Crystal record: Ba2Eu3Ge7 (P-62m)

The starting structure is that of Ba2Eu3Si7 (P-62m), with Si replaced by Ge.

VASP relaxed the atoms and the lattice in PBE+U, with PBE PAW potentials (Ge_d, Ba_sv_GW, Eu), a 520 eV cutoff, Gaussian smearing of 0.1 eV, U = 6 eV on Eu f and 3×3×3 k-points along the computed cell's own vectors. The spins are collinear and spin–orbit coupling is left out, so no moment has an orbital part. An atom's moment is the part within a sphere round it, so the atoms' moments needn't add up to the cell's. In a test, a search of spin orders like the one below ended with antiparallel spins for three in four known antiferromagnets, and with parallel ones for seven in eight ferromagnets.

Computing times, on virtual CPUs of a shared Intel Xeon server
Method | k-points | Work | Runs | Total CPU time
PBE+U (VASP) | 3×3×3 | 1 cell of 24 atoms, relaxed | 9 | 56 h
A total includes any relaxation, mostly from another method's geometry, and further runs for band edges, spin states, other properties or references, whose cells and meshes can differ.

The PBE+U formation energy is against the pure elements, each relaxed by the same method, and has no fitted corrections. In a test on known compounds, such values lay typically 0.05 eV per atom from measured enthalpies, and over 0.18 in one case of ten. It doesn't show whether the crystal is stable against other compounds.

The crystal is hexagonal (P-62m). Its 24-atom cell in JSON:
{"lattice_angstrom": [[0.0, 0.0, -8.6549], [4.7744, -8.2695, 0.0], [-4.7744, -8.2695, 0.0]], "species": ["Ge", "Ge", "Ge", "Ge", "Ge", "Ge", "Ge", "Ge", "Ge", "Ge", "Ge", "Ge", "Ge", "Ge", "Ba", "Ba", "Ba", "Ba", "Eu", "Eu", "Eu", "Eu", "Eu", "Eu"], "fractional": [[0.0, 0.0, 0.0], [0.0, 0.7288, 0.0], [0.0, 0.0, 0.2712], [0.0, 0.2712, 0.7288], [0.75, 0.5792, 0.0], [0.75, 0.0, 0.4208], [0.75, 0.4208, 0.5792], [0.5, 0.0, 0.0], [0.5, 0.7288, 0.0], [0.5, 0.0, 0.2712], [0.5, 0.2712, 0.7288], [0.25, 0.5792, 0.0], [0.25, 0.0, 0.4208], [0.25, 0.4208, 0.5792], [0.0, 0.6667, 0.6667], [0.0, 0.3333, 0.3333], [0.5, 0.6667, 0.6667], [0.5, 0.3333, 0.3333], [0.75, 0.2469, 0.0], [0.75, 0.0, 0.7531], [0.75, 0.7531, 0.2469], [0.25, 0.2469, 0.0], [0.25, 0.0, 0.7531], [0.25, 0.7531, 0.2469]]}

Spin moments in μB, in the same order of atoms:
PBE+U: 0.00 0.00 0.00 0.00 0.00 0.00 −0.01 0.00 0.00 0.00 0.00 0.00 0.00 0.01 0.00 0.00 0.00 0.00 6.74 6.74 −6.74 −6.74 −6.74 6.74

Net spin moment of the 24-atom cell: PBE+U gives 0.00 μB
Formation energy: PBE+U gives −0.582 eV/atom
Volume: PBE+U gives 28.48 Å³ per atom

In PBE+U the state given has antiparallel spins that cancel, and no gap or one of under 0.1 eV. Its spins started with sizes of 7 μB on Eu. The cell was doubled to hold this order. The crystal was first relaxed from a start with parallel spins, and two other patterns of signs were then tried at that geometry. The lower lay 3 meV per atom of Eu below the first state, so it was relaxed in its turn and is the one given. The first had parallel spins, with a net moment of 42.45 μB for this cell. So small a difference leaves the true order open. The relaxation kept the symmetry of the atoms and their starting spins. Any distortions of under 0.02 Å were then averaged out.